Crystal record: CaMn9Si2 (I41/amd)

The starting structure is that of EuNi9Si2 (I41/amd), with Ni replaced by Mn, and Eu replaced by Ca.

Method
VASP relaxed the atoms and the lattice in PBE, with PBE PAW potentials (Si, Ca_pv, Mn_pv), a 520 eV cutoff, Gaussian smearing of 0.1 eV and 5×5×5 k-points along the computed cell's own vectors. The spins are collinear and spin–orbit coupling is left out, so no moment has an orbital part. An atom's moment is the part within a sphere round it, so the atoms' moments needn't add up to the cell's. In a test, such moments on V to Ni lay typically 0.2 to 0.4 μB from measured ordered moments.

Computing times, on virtual CPUs of a shared server
Method | k-points | Work | Runs | Total CPU time
PBE (VASP) | 5×5×5 | 1 cell of 24 atoms, relaxed | 3 | 3.8 h
A total includes any relaxation, mostly from another method's geometry, and further runs for band edges, spin states, other properties or references, whose cells and meshes can differ.

The PBE formation energy is against the pure elements, each relaxed by the same method, and has no fitted corrections. In a test on known compounds, such values lay typically 0.05 eV per atom from measured enthalpies, and over 0.18 in one case of ten. It doesn't show whether the crystal is stable against other compounds.

Structure
The crystal is tetragonal, I41/amd (No. 141, origin choice 1), with a = 9.794 Å, c = 6.332 Å. These and the sites are of the conventional cell, and the computed one has 24 atoms.

Element | Site | Position | Spin moment in PBE (μB)
Si | 8c | 0, 1/4, 0.1250 | −0.05
Ca | 4b | 0, 0, 1/2 | −0.03
Mn | 4a | 0, 0, 0 | 2.29
Mn | 32i | 0.2077, 0.1231, 0.1955 | 0.79

Results
Net spin moment of the 24-atom cell: PBE gives 17.26 μB
Formation energy: PBE gives −0.061 eV/atom
Volume: PBE gives 12.65 Å³ per atom

In PBE the state given has parallel spins, and no gap or one of under 0.1 eV. Its spins started with sizes of 4 μB on Mn. The crystal was relaxed from a start with parallel spins. No other order was tried, so the true one is left open. The relaxation kept the symmetry of the atoms and their starting spins. Any distortions of under 0.02 Å were then averaged out.